Tetragonal WCrS6 from first principles

This crystal was modelled from WMoO6 (P4/nmm; itself made from WO3 by substitution) by replacing Mo by Cr, then replacing O by S.

How was it computed?
PBEsol: plane-wave DFT (VASP), gave the structure
LAK: meta-GGA DFT (VASP), at the PBEsol geometry

Computing times, on virtual CPUs of a shared Intel Xeon server
Method | k-points | One run
PBEsol (VASP) | 5×5×3 | 3.1 min on 8 CPUs
LAK (VASP) | 5×5×3 | 14 min on 4 CPUs
One run is the wall time to compute the 16-atom cell from scratch, at fixed geometry with those k-points, plus any analysis of its bands, orbitals and charges, which differs between methods.

A machine-learned potential finds that this structure, once disturbed, distorts and gains at least 228 meV per atom. The formation energy's elemental references include the S8 molecule. The density of states is a broadened average over interpolated bands, and can be 20% or more from the value at the Fermi level itself. The spins were started parallel, and another order may lie lower.

Where are the atoms?
Tetragonal, P4/nmm (No. 129, origin choice 1), with a = 6.124 Å, c = 11.624 Å
S 2c (1/2, 0, 0.2800), 2c (0, 1/2, 0.2409), 4d (1/4, 1/4, 0), 4e (1/4, 1/4, 1/2)
Cr 2c (1/2, 0, 0.4514)
W 2c (0, 1/2, 0.0584)

What is known of its stability?
In PBEsol it is unstable against its elements.

What does the calculation predict?
Property | PBEsol | LAK
Formation energy (eV/atom) | 0.056 | n/a
Spin moment per atom (μB) | 0.03 | 0.07
Volume per atom (Å³) | 27.25 | n/a
Density of states within 0.4 eV of E_F (states/eV per atom) | 0.68 | 0.53

It has no band gap in PBEsol, and the states at the Fermi level are mainly Cr d and S p.